Relaxed structures: Mg5Zn2O7

In Mg5Zn2O7, every Zn atom was replaced by Cu, Cd or Sn. Each began in the structure of Mg5Zn2O7, and the atoms and the lattice relaxed within its symmetry.

Mg5Sn2O7 (C2/m), held on the lattice of Mg5Zn2O7, relaxed in PBEsol:
{"group": "C2/m", "cell": {"a": 9.461, "b": 4.226, "c": 6.687, "beta": 98.04}, "sites": [["Mg", "2b", 0, 0.5, 0], ["Mg", "4i", 0.1526, 0.5, 0.4105], ["Mg", "4i", 0.2177, 0, 0.123], ["O", "2a", 0, 0, 0], ["O", "4i", 0.0492, 0.5, 0.7245], ["O", "4i", 0.1824, 0, 0.386], ["O", "4i", 0.2001, 0.5, 0.1201], ["Sn", "4i", 0.0655, 0, 0.6983]]}
